Crystal record: Ti4Ga3Hg (I4/mmm)

Ti4Ga3Hg was modelled from TiHg (P4/mmm) by replacing 75% of the Hg by Cu in an ordered pattern, then replacing Cu by Ga.

How was it computed?
We optimised the atoms and lattice with plane-wave r2SCAN in our DFT code, keeping the symmetry. For comparison we relaxed it with the hybrid HSE06 (our DFT code) and PBEsol (our DFT code).

Computing times, on virtual CPUs of a shared AMD EPYC server
Method | k-points | One run
r2SCAN (our DFT code) | 9×9×9 | 51 s on 1 CPU
PBEsol (our DFT code) | 9×9×9 | 36 s on 1 CPU
r2SCAN (our DFT code, second run) | 9×9×9 | 33 s on 1 CPU
HSE06 (our DFT code) | 7×7×7 | 41 s on 8 CPUs
RPA@r2SCAN (VASP) | n/a | not given
One run is the wall time to compute the 8-atom cell from scratch, at fixed geometry with those k-points, plus any analysis of its bands, orbitals and charges, which differs between methods. The RPA's time for a cell covers about twenty starts of its program, on the primitive cell and several k-meshes, which count as one run.

HSE06 tends to make a metal's bands too wide and its moments too large, so a GGA is often nearer to measurement. The density of states is a broadened average over interpolated bands, and can be 20% or more from the value at the Fermi level itself.

What does the calculation predict?
Property | Method and value
Formation energy (eV/atom) | r2SCAN gives −0.402, HSE06 gives −0.400, PBEsol gives −0.421
Volume per atom (Å³) | r2SCAN gives 16.18, HSE06 gives 16.21, PBEsol gives 15.82
Bulk modulus (GPa) | PBEsol gives 129
Density of states at E_F (states/eV per atom) | r2SCAN gives 0.68, HSE06 gives 0.48, PBEsol gives 0.76
Shear modulus (GPa) | PBEsol gives 68
Debye temperature from elasticity (K) | PBEsol gives 388

It has no band gap in r2SCAN, and the states at the Fermi level are mainly Ti d. It has none in HSE06 either. BEEF-vdW in the program VASP disagrees on the formation energy, giving −0.271 eV/atom.

What is known of its stability?
At 0 K, r2SCAN finds no imaginary vibration at the zone centre. The RPA's numerical error is about 5 meV per atom in a crystal with a clear gap and 15 in one without, or at times three times that, so it doesn't resolve smaller differences. In RPA@r2SCAN (VASP), at the r2SCAN geometry, this crystal's formation energy from the elements is −0.380 eV/atom.

Where are the atoms?
The crystal is tetragonal (I4/mmm). Its primitive cell in extended XYZ format, in Å:
8
Lattice="2.8395 2.8395 4.0146 -2.8395 2.8395 -4.0146 -2.8395 -2.8395 4.0146" pbc="T T T"
Ti 0 0 0
Ti -2.839 0 0
Ti 0 0 4.015
Ti 0 2.839 0
Ga 1.42 1.42 2.007
Ga -1.42 1.42 2.007
Ga -1.42 -1.42 2.007
Hg -1.42 1.42 -2.007